Computed properties of RbCrTe2 (C2/c)

RbCrTe2 was built from RbFeSe2 (C2/c) by replacing Fe by Cr, then replacing Se by Te.

Structure relaxed by r2SCAN in the program VASP. Also run on that structure: the hybrid r2SCANh (VASP). Relaxed separately: PBEsol (VASP).

Computing times, on virtual CPUs of a shared Intel Xeon server
Method | k-points | One run
r2SCAN (VASP) | 5×4×2 | not given
PBEsol (VASP) | 5×4×2 | not given
TASK (VASP) | 5×4×2 | not given
r2SCANh (VASP) | 3×2×1 | not given
PBEsol+DMFT (w2dynamics) | 6×6×6 | 14 min on 8 CPUs
One run is the wall time to compute the 16-atom cell from scratch, at fixed geometry with those k-points, plus any analysis of its bands, orbitals and charges, which differs between methods. DMFT's k-points and times are for primitive cells, which can have fewer atoms, and one run covers its bands and all the iterations of its loop.

Spin-orbit coupling is left out of the properties listed below, though the crystal holds Te. r2SCANh is a global hybrid on r2SCAN. The spins were started antiparallel, and another order may lie lower.

The crystal is monoclinic (C2/c). Its 16-atom cell in extended XYZ format, in Å:
16
Lattice="2.4852 0 -6.1618 -7.9303 0 0.4263 0 12.8267 0" pbc="T T T"
Cr -3.344 0.152 -1.327
Cr -2.101 12.675 -4.408
Cr 0.621 6.566 -1.54
Cr 1.864 6.261 -4.621
Te -1.458 11.412 -2.218
Te -3.987 1.415 -3.517
Te -5.23 11.412 -0.437
Te -0.215 1.415 -5.299
Te -5.423 4.998 -2.005
Te -0.022 7.828 -3.731
Te -1.264 4.998 -0.65
Te -4.181 7.828 -5.086
Rb -3.344 8.177 -1.327
Rb -2.101 4.65 -4.408
Rb 0.621 1.764 -1.54
Rb 1.864 11.063 -4.621

Property | Method and value
Band gap (eV) | r2SCAN gives 0.39, r2SCANh gives 0.96, PBEsol gives 0.00
Formation energy (eV/atom) | r2SCAN gives −0.636, PBEsol gives −0.343
Volume per atom (Å³) | r2SCAN gives 38.32, PBEsol gives 33.91
Harmonic-mean hole mass (m_e) | r2SCAN gives 2.42

In r2SCAN the valence edge is mainly Cr d and Te p; the conduction edge is mainly Cr d. The hybrid HSE06 in the program VASP has no result, as it relaxes the crystal to another structure. Dynamical mean-field theory (PBEsol+DMFT in w2dynamics; U = 4.5 eV and J = 0.7 eV on Cr d; a static U of 2 eV on Te p) describes the paramagnet at 600 K. Such results depend on U and J, and some true Mott insulators stay metals. The paramagnet is a bad metal, in which d electrons of Cr scatter too strongly to form quasiparticles, so it has no mass enhancement. It has unscreened d moments of up to 3.3 μB.

At 0 K, the machine-learned potential PET-OMat-S finds no imaginary vibration in a supercell of 64 atoms.